Relaxed structures: Pt2PdNi4

In Pt2PdNi4, the spins of the Ni atoms were started parallel, alternating in sign from one plane of Ni to the next, or absent. The atoms, the lattice and the sizes of the moments relaxed in each state.

Pt2PdNi4 (R3m), spins ferromagnetic, relaxed in PBEsol:
{"group": "R3m", "cell": {"a": 2.643, "c": 43.885}, "sites": [["Ni", "3a", 0, 0, 0.2891], ["Ni", "3a", 0, 0, 0.7085], ["Ni", "3a", 0, 0, 0.8601], ["Ni", "3a", 0, 0, 0.9988], ["Pd", "3a", 0, 0, 0.5744], ["Pt", "3a", 0, 0, 0.1456], ["Pt", "3a", 0, 0, 0.4234]]}

Pt2PdNi4 (R3m), no spin, relaxed in PBEsol:
{"group": "R3m", "cell": {"a": 2.647, "c": 43.502}, "sites": [["Ni", "3a", 0, 0, 0.0011], ["Ni", "3a", 0, 0, 0.1399], ["Ni", "3a", 0, 0, 0.2917], ["Ni", "3a", 0, 0, 0.7106], ["Pd", "3a", 0, 0, 0.4254], ["Pt", "3a", 0, 0, 0.5768], ["Pt", "3a", 0, 0, 0.8546]]}

Pt2PdNi4 (R3m), no spin, relaxed in HSE06:
{"group": "R3m", "cell": {"a": 2.678, "c": 43.057}, "sites": [["Ni", "3a", 0, 0, 0.0011], ["Ni", "3a", 0, 0, 0.14], ["Ni", "3a", 0, 0, 0.2928], ["Ni", "3a", 0, 0, 0.7095], ["Pd", "3a", 0, 0, 0.425], ["Pt", "3a", 0, 0, 0.5774], ["Pt", "3a", 0, 0, 0.8544]]}
